Relaxed structures: Ba2Pt5Si

In Ba2Pt5Si, one Si atom in 4 was replaced by Ga, As or Sn. All runs used one cell of 32 atoms, in which the atoms and the lattice relaxed.

Ba2Pt5Si (I4mm), relaxed in r2SCAN (our DFT code):
{"group": "I4mm", "cell": {"a": 5.847, "c": 10.656}, "sites": [["Ba", "4b", 0, 0.5, 0.0001], ["Pt", "2a", 0, 0, 0.9357], ["Pt", "8c", 0.2362, 0.2362, 0.7473], ["Si", "2a", 0, 0, 0.1619]]}

Ba2Pt5Si (I4mm), relaxed in PBEsol (our DFT code):
{"group": "I4mm", "cell": {"a": 5.79, "c": 10.573}, "sites": [["Ba", "4b", 0, 0.5, 0.0006], ["Pt", "2a", 0, 0, 0.9341], ["Pt", "8c", 0.2362, 0.2362, 0.7479], ["Si", "2a", 0, 0, 0.1602]]}

Ba2Pt5Si (I4mm), relaxed in SOGGA (VASP):
{"group": "I4mm", "cell": {"a": 5.757, "c": 10.549}, "sites": [["Ba", "4b", 0, 0.5, 0.001], ["Pt", "2a", 0, 0, 0.9331], ["Pt", "8c", 0.2363, 0.2363, 0.7483], ["Si", "2a", 0, 0, 0.1589]]}

Ba2Pt5Si (I4mm), relaxed in HSE06 (our DFT code):
{"group": "I4mm", "cell": {"a": 5.83, "c": 10.659}, "sites": [["Ba", "4b", 0, 0.5, 0], ["Pt", "2a", 0, 0, 0.9357], ["Pt", "8c", 0.2375, 0.2375, 0.7477], ["Si", "2a", 0, 0, 0.1607]]}

Ga substituting for Si in Ba2Pt5Si (I4mm), 1 in 4, relaxed in r2SCAN (our DFT code):
{"group": "I4mm", "cell": {"a": 8.315, "c": 21.28}, "sites": [["Ba", "8c", 0.2487, 0.2487, 0.25], ["Ba", "8c", 0.2496, 0.2496, 0.5003], ["Ga", "2a", 0, 0, 0.4118], ["Pt", "2a", 0, 0, 0.0336], ["Pt", "2a", 0, 0, 0.5346], ["Pt", "4b", 0, 0.5, 0.2809], ["Pt", "8d", 0, 0.2357, 0.1266], ["Pt", "8d", 0, 0.2384, 0.6257], ["Pt", "8d", 0, 0.2547, 0.8748], ["Pt", "8d", 0, 0.2842, 0.3787], ["Si", "2a", 0, 0, 0.9224], ["Si", "4b", 0, 0.5, 0.1686]]}

Ga substituting for Si in Ba2Pt5Si (I4mm), 1 in 4, relaxed in PBEsol (our DFT code):
{"group": "I4mm", "cell": {"a": 8.238, "c": 21.09}, "sites": [["Ba", "8c", 0.2487, 0.2487, 0.2498], ["Ba", "8c", 0.2498, 0.2498, 0.5001], ["Ga", "2a", 0, 0, 0.4123], ["Pt", "2a", 0, 0, 0.0345], ["Pt", "2a", 0, 0, 0.5344], ["Pt", "4b", 0, 0.5, 0.2818], ["Pt", "8d", 0, 0.2357, 0.1265], ["Pt", "8d", 0, 0.2377, 0.6254], ["Pt", "8d", 0, 0.2546, 0.8742], ["Pt", "8d", 0, 0.2842, 0.3789], ["Si", "2a", 0, 0, 0.923], ["Si", "4b", 0, 0.5, 0.1692]]}

Ga substituting for Si in Ba2Pt5Si (I4mm), 1 in 4, relaxed in SOGGA (VASP):
{"group": "I4mm", "cell": {"a": 8.191, "c": 21.047}, "sites": [["Ba", "8c", 0.2486, 0.2486, 0.2497], ["Ba", "8c", 0.25, 0.25, 0.5], ["Ga", "2a", 0, 0, 0.4132], ["Pt", "2a", 0, 0, 0.035], ["Pt", "2a", 0, 0, 0.5347], ["Pt", "4b", 0, 0.5, 0.2823], ["Pt", "8d", 0, 0.2359, 0.1263], ["Pt", "8d", 0, 0.2378, 0.6252], ["Pt", "8d", 0, 0.2546, 0.8739], ["Pt", "8d", 0, 0.2837, 0.3788], ["Si", "2a", 0, 0, 0.9235], ["Si", "4b", 0, 0.5, 0.1699]]}

Ga substituting for Si in Ba2Pt5Si (I4mm), 1 in 4, relaxed in HSE06 (our DFT code):
{"group": "I4mm", "cell": {"a": 8.314, "c": 21.19}, "sites": [["Ba", "8c", 0.249, 0.249, 0.2502], ["Ba", "8c", 0.2498, 0.2498, 0.0008], ["Ga", "2a", 0, 0, 0.4091], ["Pt", "2a", 0, 0, 0.0338], ["Pt", "2a", 0, 0, 0.5338], ["Pt", "4b", 0, 0.5, 0.281], ["Pt", "8d", 0, 0.2367, 0.1268], ["Pt", "8d", 0, 0.2401, 0.625], ["Pt", "8d", 0, 0.2528, 0.8745], ["Pt", "8d", 0, 0.2856, 0.3794], ["Si", "2a", 0, 0, 0.9226], ["Si", "4b", 0, 0.5, 0.1688]]}

As substituting for Si in Ba2Pt5Si (I4mm), 1 in 4, relaxed in r2SCAN (our DFT code):
{"group": "I4mm", "cell": {"a": 8.29, "c": 21.322}, "sites": [["As", "2a", 0, 0, 0.4183], ["Ba", "8c", 0.2494, 0.2494, 0.7495], ["Ba", "8c", 0.2498, 0.2498, 0.0006], ["Pt", "2a", 0, 0, 0.0324], ["Pt", "2a", 0, 0, 0.5344], ["Pt", "4b", 0, 0.5, 0.2818], ["Pt", "8d", 0, 0.2355, 0.1265], ["Pt", "8d", 0, 0.2363, 0.6264], ["Pt", "8d", 0, 0.2606, 0.8756], ["Pt", "8d", 0, 0.2726, 0.3764], ["Si", "2a", 0, 0, 0.92], ["Si", "4b", 0, 0.5, 0.1685]]}

As substituting for Si in Ba2Pt5Si (I4mm), 1 in 4, relaxed in PBEsol (our DFT code):
{"group": "I4mm", "cell": {"a": 8.209, "c": 21.168}, "sites": [["As", "2a", 0, 0, 0.4193], ["Ba", "8c", 0.2494, 0.2494, 0.7493], ["Ba", "8c", 0.2498, 0.2498, 0.0003], ["Pt", "2a", 0, 0, 0.0332], ["Pt", "2a", 0, 0, 0.5348], ["Pt", "4b", 0, 0.5, 0.2825], ["Pt", "8d", 0, 0.2355, 0.1263], ["Pt", "8d", 0, 0.2361, 0.6262], ["Pt", "8d", 0, 0.2607, 0.8752], ["Pt", "8d", 0, 0.2717, 0.3761], ["Si", "2a", 0, 0, 0.9208], ["Si", "4b", 0, 0.5, 0.1694]]}

As substituting for Si in Ba2Pt5Si (I4mm), 1 in 4, relaxed in SOGGA (VASP):
{"group": "I4mm", "cell": {"a": 8.163, "c": 21.118}, "sites": [["As", "2a", 0, 0, 0.4199], ["Ba", "8c", 0.2494, 0.2494, 0.7492], ["Ba", "8c", 0.2497, 0.2497, 0.0001], ["Pt", "2a", 0, 0, 0.0338], ["Pt", "2a", 0, 0, 0.5352], ["Pt", "4b", 0, 0.5, 0.2831], ["Pt", "8d", 0, 0.2357, 0.1261], ["Pt", "8d", 0, 0.2362, 0.626], ["Pt", "8d", 0, 0.2604, 0.875], ["Pt", "8d", 0, 0.2714, 0.3759], ["Si", "2a", 0, 0, 0.9215], ["Si", "4b", 0, 0.5, 0.17]]}

As substituting for Si in Ba2Pt5Si (I4mm), 1 in 4, relaxed in HSE06 (our DFT code):
{"group": "I4mm", "cell": {"a": 8.265, "c": 21.317}, "sites": [["As", "2a", 0, 0, 0.4186], ["Ba", "8c", 0.2494, 0.2494, 0.7497], ["Ba", "8c", 0.2498, 0.2498, 0.0008], ["Pt", "2a", 0, 0, 0.0325], ["Pt", "2a", 0, 0, 0.534], ["Pt", "4b", 0, 0.5, 0.2818], ["Pt", "8d", 0, 0.2367, 0.1264], ["Pt", "8d", 0, 0.2373, 0.6262], ["Pt", "8d", 0, 0.2592, 0.8753], ["Pt", "8d", 0, 0.2713, 0.3762], ["Si", "2a", 0, 0, 0.9206], ["Si", "4b", 0, 0.5, 0.169]]}

Sn substituting for Si in Ba2Pt5Si (I4mm), 1 in 4, relaxed in r2SCAN (our DFT code):
{"group": "I4mm", "cell": {"a": 8.392, "c": 21.259}, "sites": [["Ba", "8c", 0.2489, 0.2489, 0.2497], ["Ba", "8c", 0.25, 0.25, 0.0021], ["Pt", "2a", 0, 0, 0.035], ["Pt", "2a", 0, 0, 0.5344], ["Pt", "4b", 0, 0.5, 0.278], ["Pt", "8d", 0, 0.2349, 0.1273], ["Pt", "8d", 0, 0.2368, 0.6261], ["Pt", "8d", 0, 0.245, 0.8733], ["Pt", "8d", 0, 0.3085, 0.3808], ["Si", "2a", 0, 0, 0.9252], ["Si", "4b", 0, 0.5, 0.1662], ["Sn", "2a", 0, 0, 0.4054]]}

Sn substituting for Si in Ba2Pt5Si (I4mm), 1 in 4, relaxed in PBEsol (our DFT code):
{"group": "I4mm", "cell": {"a": 8.314, "c": 21.061}, "sites": [["Ba", "8c", 0.2489, 0.2489, 0.2494], ["Ba", "8c", 0.2496, 0.2496, 0.0019], ["Pt", "2a", 0, 0, 0.0357], ["Pt", "2a", 0, 0, 0.5346], ["Pt", "4b", 0, 0.5, 0.2792], ["Pt", "8d", 0, 0.2348, 0.1272], ["Pt", "8d", 0, 0.2363, 0.6258], ["Pt", "8d", 0, 0.245, 0.8722], ["Pt", "8d", 0, 0.308, 0.3815], ["Si", "2a", 0, 0, 0.9256], ["Si", "4b", 0, 0.5, 0.1669], ["Sn", "2a", 0, 0, 0.4056]]}

Sn substituting for Si in Ba2Pt5Si (I4mm), 1 in 4, relaxed in SOGGA (VASP):
{"group": "I4mm", "cell": {"a": 8.269, "c": 20.992}, "sites": [["Ba", "8c", 0.2486, 0.2486, 0.2493], ["Ba", "8c", 0.2494, 0.2494, 0.0019], ["Pt", "2a", 0, 0, 0.0362], ["Pt", "2a", 0, 0, 0.5344], ["Pt", "4b", 0, 0.5, 0.2798], ["Pt", "8d", 0, 0.2349, 0.1271], ["Pt", "8d", 0, 0.2361, 0.6256], ["Pt", "8d", 0, 0.2446, 0.8716], ["Pt", "8d", 0, 0.3087, 0.3819], ["Si", "2a", 0, 0, 0.926], ["Si", "4b", 0, 0.5, 0.1675], ["Sn", "2a", 0, 0, 0.4054]]}

Sn substituting for Si in Ba2Pt5Si (I4mm), 1 in 4, relaxed in HSE06 (our DFT code):
{"group": "I4mm", "cell": {"a": 8.375, "c": 21.236}, "sites": [["Ba", "8c", 0.2492, 0.2492, 0.2497], ["Ba", "8c", 0.2496, 0.2496, 0.0021], ["Pt", "2a", 0, 0, 0.0347], ["Pt", "2a", 0, 0, 0.5346], ["Pt", "4b", 0, 0.5, 0.2785], ["Pt", "8d", 0, 0.2364, 0.1271], ["Pt", "8d", 0, 0.2388, 0.6257], ["Pt", "8d", 0, 0.2447, 0.8732], ["Pt", "8d", 0, 0.306, 0.3806], ["Si", "2a", 0, 0, 0.9249], ["Si", "4b", 0, 0.5, 0.1671], ["Sn", "2a", 0, 0, 0.4063]]}
